Relaxed structures: CsAuTe

Superlattices of CsAuTe and CsAuSe were built with (001) interfaces. Each has n planes of Te and then n of Se, and n was varied. Each stands free: its atoms and lattice relaxed, so the two kinds of layer share one in-plane lattice. The two pure crystals are given unstrained, in the same structure.

CsAuTe (Cmcm), unstable to distortion according to a learned potential, relaxed in HSE06 (VASP):
{"group": "Cmcm", "cell": {"a": 7.74, "b": 8.946, "c": 7.768}, "sites": [["Au", "4a", 0, 0, 0], ["Cs", "4c", 0, 0.3549, 0.75], ["Te", "4c", 0, 0.1922, 0.25]]}

Cs2Au2TeSe (Amm2), 1 + 1 superlattice, unstable to distortion according to a learned potential, relaxed in PBEsol (GPAW):
{"group": "Amm2", "cell": {"a": 7.192, "b": 7.368, "c": 8.699}, "sites": [["Au", "4c", 0.2371, 0, 0.9964], ["Cs", "2a", 0, 0, 0.3679], ["Cs", "2b", 0.5, 0, 0.6452], ["Se", "2a", 0, 0, 0.796], ["Te", "2b", 0.5, 0, 0.1981]]}

Cs2Au2TeSe (Amm2), 1 + 1 superlattice, unstable to distortion according to a learned potential, relaxed in r2SCAN (VASP):
{"group": "Amm2", "cell": {"a": 7.304, "b": 7.489, "c": 8.794}, "sites": [["Au", "4c", 0.2379, 0, 0.9957], ["Cs", "2a", 0, 0, 0.37], ["Cs", "2b", 0.5, 0, 0.6437], ["Se", "2a", 0, 0, 0.801], ["Te", "2b", 0.5, 0, 0.194]]}

Cs2Au2TeSe (C2/m), 2 + 2 superlattice, unstable to distortion according to a learned potential, relaxed in PBEsol (GPAW):
{"group": "C2/m", "cell": {"a": 8.696, "b": 7.366, "c": 14.41, "beta": 90.19}, "sites": [["Au", "2a", 0, 0, 0], ["Au", "2c", 0, 0, 0.5], ["Au", "4i", 0.0038, 0, 0.2628], ["Cs", "4i", 0.1335, 0.5, 0.3808], ["Cs", "4i", 0.1451, 0.5, 0.869], ["Se", "4i", 0.2014, 0, 0.3831], ["Te", "4i", 0.2001, 0, 0.8677]]}

Cs2Au2TeSe (C2/m), 2 + 2 superlattice, unstable to distortion according to a learned potential, relaxed in r2SCAN (VASP):
{"group": "C2/m", "cell": {"a": 8.799, "b": 7.488, "c": 14.622, "beta": 90.23}, "sites": [["Au", "2a", 0, 0, 0], ["Au", "2c", 0, 0, 0.5], ["Au", "4i", 0.0037, 0, 0.2622], ["Cs", "4i", 0.1317, 0.5, 0.3809], ["Cs", "4i", 0.1439, 0.5, 0.8688], ["Se", "4i", 0.1959, 0, 0.3828], ["Te", "4i", 0.1965, 0, 0.8682]]}

CsAuSe (Cmcm), relaxed in HSE06 (VASP):
{"group": "Cmcm", "cell": {"a": 7.312, "b": 8.774, "c": 7.185}, "sites": [["Au", "4a", 0, 0, 0], ["Cs", "4c", 0, 0.3664, 0.75], ["Se", "4c", 0, 0.187, 0.25]]}
